Magnetic moments of CdCoC2O6 (R-3)

The starting structure is that of MgCdC2O6 (R-3), with Mg replaced by Co.

Method
VASP relaxed the atoms and the lattice in PBE+U, with PBE PAW potentials (C, O, Co, Cd), a 520 eV cutoff, Gaussian smearing of 0.05 eV, U = 3.32 eV on Co d and 6×6×6 k-points along the computed cell's own vectors. r2SCAN was run once at that geometry, with no U, from the same starting spins. The spins are collinear and spin–orbit coupling is left out, so no moment has an orbital part. An atom's moment is the part within a sphere round it, so the atoms' moments needn't add up to the cell's. In a test, such moments on V to Ni lay typically 0.2 to 0.4 μB from measured ordered moments. In a test, a search of spin orders like the one below ended with antiparallel spins for three in four known antiferromagnets, and with parallel ones for seven in eight ferromagnets.

Computing times, on virtual CPUs of a shared Intel Xeon server
Method | k-points | Work | Runs | Total CPU time
PBE+U (VASP) | 6×6×6 | 1 cell of 10 atoms, relaxed | 6 | 2 h
r2SCAN (VASP) | 6×6×6 | 1 cell of 10 atoms, fixed geometry | 1 | 14 min
A total includes any relaxation, mostly from another method's geometry, and further runs for band edges, spin states, other properties or references, whose cells and meshes can differ.

The PBE+U formation energy is against the pure elements, each relaxed by the same method but with no U on Co. It includes the fitted corrections of Wang et al. (2021) that the Materials Project uses: −0.687 eV for each O and −1.638 eV for each Co. In a test on known compounds, such values lay typically 0.05 eV per atom from measured enthalpies, and over 0.18 in one case of ten. It doesn't show whether the crystal is stable against other compounds.

Structure
The crystal is trigonal (R-3). Its 10-atom cell in POSCAR format:
CdCoC2O6
1.0
2.4282 1.4019 5.2828
-2.4282 1.4019 5.2828
0 -2.8038 5.2828
C O Co Cd
2 6 1 1
Direct
0.2441 0.2441 0.2441
0.7559 0.7559 0.7559
0.5 0.9665 0.2675
0.9665 0.2675 0.5
0.2675 0.5 0.9665
0.5 0.0335 0.7325
0.0335 0.7325 0.5
0.7325 0.5 0.0335
0.5 0.5 0.5
0 0 0

Spin moments in μB, in the same order of atoms:
PBE+U: 0.01 0.01 0.03 0.03 0.03 0.03 0.03 0.03 2.76 0.00
r2SCAN: 0.01 0.01 0.04 0.04 0.04 0.04 0.04 0.04 2.72 0.00

Results
Property | Method and value
Net spin moment of the 10-atom cell | PBE+U gives 3.00 μB, r2SCAN gives 3.00 μB
Formation energy | PBE+U gives −1.721 eV/atom
Volume | PBE+U gives 10.79 Å³ per atom

In PBE+U the state given has parallel spins, and a gap at the computed k-points. Its spins started with sizes of 4 μB on Co. The crystal was first relaxed from a start with parallel spins, and two other patterns of signs were then tried at that geometry. The first state is the one given. The nearest other had antiparallel spins that cancel, and lay within 1 meV per atom of Co of it, above or below. So small a difference leaves the true order open. The relaxation kept the symmetry of the atoms and their starting spins. Any distortions of under 0.02 Å were then averaged out.